Relaxed structures: InAl3O6

In InAl3O6, every Al atom was replaced by Sc or Ga. Each began in the structure of InAl3O6, and the atoms and the lattice relaxed within its symmetry.

InGa3O6 (R3), held on the lattice of InAl3O6, relaxed in PBE (VASP):
{"group": "R3", "cell": {"a": 5.005, "c": 13.461}, "sites": [["Ga", "3a", 0, 0, 0.1492], ["Ga", "3a", 0, 0, 0.643], ["Ga", "3a", 0, 0, 0.8551], ["In", "3a", 0, 0, 0.3653], ["O", "9b", 0.0072, 0.3153, 0.246], ["O", "9b", 0.0264, 0.63, 0.4165]]}
